Orthorhombic HfSi2GeO8 from first principles

This crystal was modelled from HfSn2GeO8 (Cmmm; itself made from SnO2 by substitution) by replacing Sn by Si.

How was it computed?
r2SCAN: meta-GGA DFT (our DFT code), gave the structure
HSE06: hybrid DFT (VASP), at the r2SCAN geometry

Computing times, on virtual CPUs of a shared AMD EPYC server
Method | k-points | One run
r2SCAN (our DFT code) | 6×6×4 | 33 s on 1 CPU
r2SCAN+rVV10 (our DFT code) | 6×6×4 | 18 s on 1 CPU
TASK (VASP) | 6×6×4 | not given
HSE03 (our DFT code) | 3×3×3 | 30 s on 1 CPU
HSE06 (VASP) | 3×3×3 | not given
HSE06+BSE (VASP) | 6×6×5 | not given
One run is the wall time to compute the 12-atom cell from scratch, at fixed geometry with those k-points, plus any analysis of its bands, orbitals and charges, which differs between methods. The time of a method with +BSE in its name includes its semilocal bands and screening, but not the run whose gap it borrows.

For the thermal conductivity, force constants were fitted to randomly displaced supercells, with k-meshes of their own, for the phonons' Boltzmann equation with three-phonon, four-phonon and isotope scattering. The crystal is perfect, ordered and at its 0 K volume, and conduction and scattering by electrons are left out. With r2SCAN or PBEsol, half of about 90 measured crystals came within a fifth and nine in ten within a factor of 2, not counting the softest and most anharmonic, for which no value is given. Heat that tunnels between modes is added, by Wigner's formula. A random alloy can conduct several times less than an ordered one, and tens of times less if its masses differ widely. A learned potential lacks long-range dipole forces, and is typically 10 to 25% from DFT.

Where are the atoms?
The crystal is orthorhombic (Cmmm). Its primitive cell in extended XYZ format, in Å:
12
Lattice="3.0753 -3.1687 0 3.0753 3.1687 0 0 0 5.751" pbc="T T T"
O 1.307 0 1.539
O 4.844 0 1.539
O 3.075 -1.11 0
O 3.075 1.11 0
O 1.307 0 4.212
O 4.844 0 4.212
O 3.075 -1.194 2.876
O 3.075 1.194 2.876
Ge 0 0 2.876
Si 3.075 0 1.484
Si 3.075 0 4.267
Hf 0 0 0

What does the calculation predict?
Property | r2SCAN | HSE06
Band gap (eV) | 3.89 | 5.11
Formation energy (eV/atom) | −2.679 | n/a
Volume per atom (Å³) | 9.34 | n/a
Mean lattice thermal conductivity at 300 K (W/(m K)) | 13.2 | n/a

In r2SCAN the gap is direct; the valence edge is mainly O p; the conduction edge is mainly Ge s and O s. Excitons were added by the Bethe-Salpeter equation (HSE06+BSE, in VASP), on r2SCAN bands moved rigidly to the gap of HSE06. The equation's k-mesh and limited bands can put its refractive index 5% off, or 10% near the absorption edge. HSE06's gap is often 1 to 3 eV too narrow in a wide-gap crystal, and about 1 eV in a thin film, which puts the excitons too low by as much, and an index up to 15% too high. In HSE06+BSE, the mean refractive index at 589 nm is 1.96.

What is known of its stability?
At 0 K, r2SCAN finds no imaginary vibration at the zone centre.